Mg2ZrLi (P4/mmm)

Mg2ZrLi was derived from Mg2ZrCu (Pmmm) by replacing Cu by Li.

How was it computed?
The geometry is from PBEsol (our DFT code, 420 eV cutoff) under symmetry constraints. Values from r2SCAN (our DFT code) follow a separate relaxation.

Computing times, on virtual CPUs of a shared AMD EPYC server
Method | k-points | One run
PBEsol (our DFT code) | 13×13×5 | 23 s on 1 CPU
r2SCAN (our DFT code) | 13×13×5 | 33 s on 1 CPU
mBEEF (VASP) | 13×13×5 | not given
HSE06 (our DFT code) | 11×11×4 | 34 s on 4 CPUs
HSE12 (our DFT code) | 11×11×4 | 42 s on 4 CPUs
RPA@r2SCAN (VASP) | n/a | not given
One run is the wall time to compute the 4-atom cell from scratch, at fixed geometry with those k-points, plus any analysis of its bands, orbitals and charges, which differs between methods. The RPA's time for a cell covers about twenty starts of its program, on the primitive cell and several k-meshes, which count as one run.

The plasma energy is the unscreened one, from the bands' slopes on the Fermi surface, which was sampled on a fine grid of its own, and not on the k-mesh. It is not the plasmon's energy, which is shifted by transitions between bands. Among metals that have been measured, Drude fits to optical data mostly come within 10% of such values for simple and noble metals. They are up to about 40% lower for transition metals and their compounds, and lower still for strongly correlated ones. The mean over directions is a root mean square, and can be far from the value in any one direction: here the values in the basal plane and along c differ by a factor of up to 1.6. The product ρλ of resistivity and mean free path follows from the Fermi surface alone, which was sampled on a fine grid of its own, and not on the k-mesh. It assumes one mean free path λ for all electrons, and gives neither ρ nor λ by itself. The smaller it is, the less resistivity a thin film's or wire's surfaces add. As a guide to real films it is rough: among metals that have been measured, fits to resistivity against thickness match it for some, and are larger for most, at times tenfold. The mean over directions is a harmonic one, and can be far from the value in any one direction: here the values in the basal plane and along c differ by a factor of up to 2.1.

Where are the atoms?
data_Mg2ZrLi
_symmetry_space_group_name_H-M 'P4/mmm'
_symmetry_Int_Tables_number 123
_cell_length_a 3.077
_cell_length_b 3.077
_cell_length_c 8.804
_cell_angle_alpha 90
_cell_angle_beta 90
_cell_angle_gamma 90
loop_
_atom_site_label
_atom_site_fract_x
_atom_site_fract_y
_atom_site_fract_z
Mg1 0 0 0.2597
Li1 0.5 0.5 0.5
Zr1 0.5 0.5 0

What is known of its stability?
At 0 K, PBEsol in the program VASP finds no imaginary vibration at the zone centre. The RPA's numerical error is about 5 meV per atom in a crystal with a clear gap and 15 in one without, or at times three times that, so it doesn't resolve smaller differences. In RPA@r2SCAN (VASP), at the PBEsol geometry and so with some strain energy, this crystal's formation energy from the elements is 0.016 eV/atom.

What does the calculation predict?
Formation energy (eV/atom): PBEsol gives 0.011, r2SCAN gives 0.012
Volume per atom (Å³): PBEsol gives 20.84, r2SCAN gives 21.40
Drude plasma energy (mean over directions), in eV: PBEsol gives 4.54, r2SCAN gives 4.59
Resistivity times mean free path, ρλ (mean over directions), in 10⁻¹⁶ Ω m²: PBEsol gives 11.7, r2SCAN gives 11.8

It has no band gap in PBEsol, and the states at the Fermi level are mainly Zr d. It has none in HSE06 or HSE12 either. The machine-learned potential SevenNet-0 has no result, as it relaxes the crystal to another structure.